Ba2MgSb2 (Cmc21)

Ba2MgSb2 was derived from Ba2MgBi2 (Cmc21) by replacing Bi by Sb.

r2SCAN: meta-GGA DFT (our DFT code), gave the structure
HSE06: hybrid DFT (VASP), at the r2SCAN geometry

Computing times, on virtual CPUs of a shared AMD EPYC server
Method | k-points | One run
r2SCAN (our DFT code) | 5×5×3 | 2 min on 1 CPU
r2SCAN+D3(BJ) (our DFT code) | 5×5×3 | 65 s on 1 CPU
HSE06 (VASP) | 3×3×2 | not given
DD-r2SCANH (our DFT code) | 3×3×2 | 1.7 min on 2 CPUs
One run is the wall time to compute the 10-atom cell from scratch, at fixed geometry with those k-points, plus any analysis of its bands, orbitals and charges, which differs between methods. One run of DD-r2SCANH (our DFT code) leaves out the run for its permittivity.

Spin-orbit coupling is left out of the properties listed below, though the crystal holds Sb. For the thermal conductivity, force constants were fitted to randomly displaced supercells, with k-meshes of their own, for the phonons' Boltzmann equation with three-phonon, four-phonon and isotope scattering. The crystal is perfect, ordered and at its 0 K volume, and conduction and scattering by electrons are left out. With r2SCAN or PBEsol, half of about 90 measured crystals came within a fifth and nine in ten within a factor of 2, not counting the softest and most anharmonic, for which no value is given. Heat that tunnels between modes is added, by Wigner's formula. A random alloy can conduct several times less than an ordered one, and tens of times less if its masses differ widely. A learned potential lacks long-range dipole forces, and is typically 10 to 25% from DFT.

Band gap (eV): r2SCAN gives 1.03, HSE06 gives 1.24
Formation energy (eV/atom): r2SCAN gives −1.166
Volume per atom (Å³): r2SCAN gives 38.79
Mean lattice thermal conductivity at 300 K (W/(m K)): r2SCAN gives 1.63

In r2SCAN the gap is indirect; the valence edge is mainly Sb p. AK13 in the program VASP disagrees on the band gap, giving 1.71 eV. PBEsol in our DFT code disagrees on the band gap, giving 0.64 eV.

At 0 K, r2SCAN finds no imaginary vibration at the zone centre.

The crystal is orthorhombic (Cmc21). Its primitive cell in JSON:
{"lattice_angstrom": [[2.459, -9.2125, 0.0], [2.459, 9.2125, 0.0], [0.0, 0.0, 8.5609]], "species": ["Mg", "Mg", "Ba", "Ba", "Ba", "Ba", "Sb", "Sb", "Sb", "Sb"], "fractional": [[0.5918, 0.4082, 0.6472], [0.4082, 0.5918, 0.1472], [0.9647, 0.0353, 0.5024], [0.0353, 0.9647, 0.0024], [0.7949, 0.2051, 0.8297], [0.2051, 0.7949, 0.3297], [0.8331, 0.1669, 0.2231], [0.1669, 0.8331, 0.7231], [0.5604, 0.4396, 0.2991], [0.4396, 0.5604, 0.7991]]}